Relaxed structures: TaS2

In TaS2, a fraction x of the S atoms was replaced by Se. Every composition used one cell of 12 atoms with 8 of these sites, and the atoms and the lattice relaxed.

TaS2 (C2/m), relaxed in rVV10:
{"group": "C2/m", "cell": {"a": 5.9, "b": 3.403, "c": 12.22, "beta": 99.7}, "sites": [["S", "4i", 0.1253, 0.5, 0.8809], ["S", "4i", 0.2022, 0, 0.6249], ["Ta", "4i", 0.0861, 0, 0.2471]]}

Ta4Se3S5 (Cm), relaxed in rVV10:
{"group": "Cm", "cell": {"a": 24.91, "b": 3.45, "c": 5.968, "beta": 95.78}, "sites": [["S", "2a", 0.0599, 0, 0.6905], ["S", "2a", 0.0604, 0.5, 0.1942], ["S", "2a", 0.1827, 0.5, 0.9118], ["S", "2a", 0.3167, 0.5, 0.589], ["S", "2a", 0.4382, 0.5, 0.307], ["Se", "2a", 0.1908, 0, 0.4126], ["Se", "2a", 0.3077, 0, 0.0852], ["Se", "2a", 0.4464, 0, 0.8106], ["Ta", "2a", 0.1208, 0, 0.0484], ["Ta", "2a", 0.1217, 0.5, 0.5551], ["Ta", "2a", 0.3773, 0.5, 0.9485], ["Ta", "2a", 0.3774, 0, 0.4471]]}

Ta4Se3S5 (Cm), relaxed in HSE06+D3(BJ):
{"group": "Cm", "cell": {"a": 23.81, "b": 3.343, "c": 5.785, "beta": 95.35}, "sites": [["S", "2a", 0.059, 0, 0.6899], ["S", "2a", 0.1857, 0, 0.4059], ["S", "2a", 0.3149, 0, 0.0936], ["S", "2a", 0.4425, 0, 0.8086], ["S", "2a", 0.4427, 0.5, 0.3117], ["Se", "2a", 0.0514, 0.5, 0.1873], ["Se", "2a", 0.194, 0.5, 0.9091], ["Se", "2a", 0.3073, 0.5, 0.593], ["Ta", "2a", 0.1223, 0.5, 0.5488], ["Ta", "2a", 0.1225, 0, 0.0476], ["Ta", "2a", 0.3784, 0, 0.4496], ["Ta", "2a", 0.3793, 0.5, 0.9549]]}

TaSeS (Cm), relaxed in rVV10:
{"group": "Cm", "cell": {"a": 25.082, "b": 3.466, "c": 5.994, "beta": 95.09}, "sites": [["S", "2a", 0.0628, 0.5, 0.1979], ["S", "2a", 0.1844, 0, 0.4157], ["S", "2a", 0.3164, 0, 0.0879], ["S", "2a", 0.4363, 0, 0.7994], ["Se", "2a", 0.0559, 0, 0.701], ["Se", "2a", 0.1914, 0.5, 0.9135], ["Se", "2a", 0.3078, 0.5, 0.5834], ["Se", "2a", 0.445, 0.5, 0.3012], ["Ta", "2a", 0.123, 0.5, 0.5492], ["Ta", "2a", 0.1242, 0, 0.0652], ["Ta", "2a", 0.3762, 0.5, 0.9422], ["Ta", "2a", 0.3767, 0, 0.4434]]}

TaSeS (Cm), relaxed in HSE06+D3(BJ):
{"group": "Cm", "cell": {"a": 23.965, "b": 3.356, "c": 5.806, "beta": 94.78}, "sites": [["S", "2a", 0.0607, 0.5, 0.1948], ["S", "2a", 0.186, 0.5, 0.9054], ["S", "2a", 0.3134, 0.5, 0.5917], ["S", "2a", 0.44, 0, 0.8067], ["Se", "2a", 0.0525, 0, 0.6945], ["Se", "2a", 0.1939, 0, 0.4098], ["Se", "2a", 0.3067, 0, 0.0933], ["Se", "2a", 0.4468, 0.5, 0.3037], ["Ta", "2a", 0.1229, 0.5, 0.5506], ["Ta", "2a", 0.1235, 0, 0.0519], ["Ta", "2a", 0.3762, 0.5, 0.9423], ["Ta", "2a", 0.3774, 0, 0.4553]]}

Ta4Se7S (Cm), relaxed in rVV10:
{"group": "Cm", "cell": {"a": 25.498, "b": 3.511, "c": 6.084, "beta": 94.15}, "sites": [["S", "2a", 0.063, 0.5, 0.1864], ["Se", "2a", 0.0562, 0, 0.6864], ["Se", "2a", 0.1871, 0.5, 0.8908], ["Se", "2a", 0.1886, 0, 0.3936], ["Se", "2a", 0.3109, 0, 0.1079], ["Se", "2a", 0.3112, 0.5, 0.607], ["Se", "2a", 0.4426, 0, 0.8154], ["Se", "2a", 0.4431, 0.5, 0.3136], ["Ta", "2a", 0.1214, 0.5, 0.5328], ["Ta", "2a", 0.1217, 0, 0.0451], ["Ta", "2a", 0.3767, 0.5, 0.9607], ["Ta", "2a", 0.3774, 0, 0.4605]]}

Ta4Se7S (Cm), relaxed in HSE06+D3(BJ):
{"group": "Cm", "cell": {"a": 24.32, "b": 3.391, "c": 5.879, "beta": 94.17}, "sites": [["S", "2a", 0.06, 0.5, 0.1856], ["Se", "2a", 0.0534, 0, 0.6854], ["Se", "2a", 0.1896, 0.5, 0.8915], ["Se", "2a", 0.1907, 0, 0.3934], ["Se", "2a", 0.3087, 0, 0.1077], ["Se", "2a", 0.309, 0.5, 0.6064], ["Se", "2a", 0.4453, 0, 0.8166], ["Se", "2a", 0.4459, 0.5, 0.3142], ["Ta", "2a", 0.1213, 0.5, 0.5341], ["Ta", "2a", 0.1214, 0, 0.0433], ["Ta", "2a", 0.3769, 0.5, 0.9608], ["Ta", "2a", 0.3777, 0, 0.461]]}

TaSe2 (C2/m), relaxed in rVV10:
{"group": "C2/m", "cell": {"a": 6.114, "b": 3.526, "c": 12.968, "beta": 99.48}, "sites": [["Se", "4i", 0.1272, 0.5, 0.8832], ["Se", "4i", 0.2028, 0, 0.6222], ["Ta", "4i", 0.0845, 0, 0.2472]]}

TaSe2 (C2/m), relaxed in HSE06+D3(BJ):
{"group": "C2/m", "cell": {"a": 5.904, "b": 3.403, "c": 12.37, "beta": 99.61}, "sites": [["Se", "4i", 0.129, 0.5, 0.889], ["Se", "4i", 0.201, 0, 0.6178], ["Ta", "4i", 0.0844, 0, 0.2464]]}
